Relaxed structures: TiTaCu6

Shear strain was applied to TiTaCu6 between [100] and [001]. The strain is the decrease of the right angle between them, in hundredths of a radian. Indices refer to the conventional cell of the ordered crystal (Pmm2). Only the atoms relaxed in the strained cells.

TiTaCu6 (Pmm2), relaxed in PBEsol (VASP):
{"group": "Pmm2", "cell": {"a": 4.263, "b": 5.472, "c": 4.349}, "sites": [["Cu", "1b", 0, 0.5, 0.3144], ["Cu", "1c", 0.5, 0, 0.6881], ["Cu", "2g", 0, 0.2567, 0.8284], ["Cu", "2h", 0.5, 0.2489, 0.1716], ["Ta", "1a", 0, 0, 0.3307], ["Ti", "1d", 0.5, 0.5, 0.6666]]}

TiTaCu6 (Pmm2), +1.2% shear strain between [100] and [001], relaxed in r2SCAN (VASP):
{"group": "Pm", "cell": {"a": 4.284, "b": 5.502, "c": 4.365, "beta": 90.69}, "sites": [["Cu", "1a", 0.498, 0, 0.3105], ["Cu", "1b", 0.0016, 0.5, 0.6873], ["Cu", "2c", 0.5008, 0.2483, 0.8281], ["Cu", "2c", 0.9994, 0.2564, 0.1716], ["Ta", "1a", 0.0001, 0, 0.6692], ["Ti", "1b", 0.5, 0.5, 0.3335]]}

TiTaCu6 (Pmm2), +1.2% shear strain between [100] and [001], relaxed in PBEsol (VASP):
{"group": "Pm", "cell": {"a": 4.263, "b": 5.472, "c": 4.349, "beta": 90.69}, "sites": [["Cu", "1a", 0.4976, 0, 0.3118], ["Cu", "1b", 0.0019, 0.5, 0.6857], ["Cu", "2c", 0.501, 0.2489, 0.8282], ["Cu", "2c", 0.9992, 0.2567, 0.1717], ["Ta", "1a", 0.0002, 0, 0.6694], ["Ti", "1b", 0.4999, 0.5, 0.3333]]}

TiTaCu6 (Pmm2), +2.4% shear strain between [100] and [001], relaxed in r2SCAN (VASP):
{"group": "Pm", "cell": {"a": 4.284, "b": 5.502, "c": 4.365, "beta": 91.38}, "sites": [["Cu", "1a", 0.4959, 0, 0.3103], ["Cu", "1b", 0.0032, 0.5, 0.6875], ["Cu", "2c", 0.5016, 0.2483, 0.8279], ["Cu", "2c", 0.9988, 0.2564, 0.1718], ["Ta", "1a", 0.0002, 0, 0.6695], ["Ti", "1b", 0.4999, 0.5, 0.3332]]}

TiTaCu6 (Pmm2), +2.4% shear strain between [100] and [001], relaxed in PBEsol (VASP):
{"group": "Pm", "cell": {"a": 4.263, "b": 5.472, "c": 4.349, "beta": 91.38}, "sites": [["Cu", "1a", 0.4953, 0, 0.3115], ["Cu", "1b", 0.0037, 0.5, 0.686], ["Cu", "2c", 0.502, 0.2489, 0.8279], ["Cu", "2c", 0.9984, 0.2567, 0.172], ["Ta", "1a", 0.0004, 0, 0.6697], ["Ti", "1b", 0.4997, 0.5, 0.333]]}

TiTaCu6 (Pmm2), +3.6% shear strain between [100] and [001], relaxed in r2SCAN (VASP):
{"group": "Pm", "cell": {"a": 4.284, "b": 5.502, "c": 4.365, "beta": 92.06}, "sites": [["Cu", "1a", 0.4935, 0, 0.3098], ["Cu", "1b", 0.005, 0.5, 0.688], ["Cu", "2c", 0.5025, 0.2483, 0.8274], ["Cu", "2c", 0.9981, 0.2564, 0.1724], ["Ta", "1a", 0.0002, 0, 0.67], ["Ti", "1b", 0.5, 0.5, 0.3327]]}

TiTaCu6 (Pmm2), +3.6% shear strain between [100] and [001], relaxed in PBEsol (VASP):
{"group": "Pm", "cell": {"a": 4.264, "b": 5.472, "c": 4.349, "beta": 92.06}, "sites": [["Cu", "1a", 0.4931, 0, 0.311], ["Cu", "1b", 0.0053, 0.5, 0.6865], ["Cu", "2c", 0.5031, 0.249, 0.8273], ["Cu", "2c", 0.9976, 0.2567, 0.1726], ["Ta", "1a", 0.0006, 0, 0.6702], ["Ti", "1b", 0.4995, 0.5, 0.3324]]}
